Relaxed structures: PbGe2SnTe5

Biaxial strain was applied to PbGe2SnTe5 in the (0001) plane. Positive strain is tensile. The atoms and the rest of the lattice relaxed, so that the only stress is the imposed one.

PbGe2SnTe5 (P3m1), -1% biaxial strain in the (0001) plane, relaxed in rev-vdW-DF2 (VASP):
{"group": "P3m1", "cell": {"a": 4.232, "c": 17.43}, "sites": [["Ge", "1b", "1/3", "2/3", 0.8983], ["Ge", "1c", "2/3", "1/3", 0.1011], ["Pb", "1a", 0, 0, 0.3288], ["Sn", "1a", 0, 0, 0.6828], ["Te", "1a", 0, 0, 0.9895], ["Te", "1b", "1/3", "2/3", 0.1884], ["Te", "1b", "1/3", "2/3", 0.5848], ["Te", "1c", "2/3", "1/3", 0.4313], ["Te", "1c", "2/3", "1/3", 0.7951]]}

PbGe2SnTe5 (P3m1), +2% biaxial strain in the (0001) plane, other dimensions held, relaxed in rev-vdW-DF2 (VASP):
{"group": "P3m1", "cell": {"a": 4.36, "c": 17.22}, "sites": [["Ge", "1b", "1/3", "2/3", 0.8988], ["Ge", "1c", "2/3", "1/3", 0.1014], ["Pb", "1a", 0, 0, 0.33], ["Sn", "1a", 0, 0, 0.6835], ["Te", "1a", 0, 0, 0.9873], ["Te", "1b", "1/3", "2/3", 0.1865], ["Te", "1b", "1/3", "2/3", 0.5876], ["Te", "1c", "2/3", "1/3", 0.4305], ["Te", "1c", "2/3", "1/3", 0.7945]]}
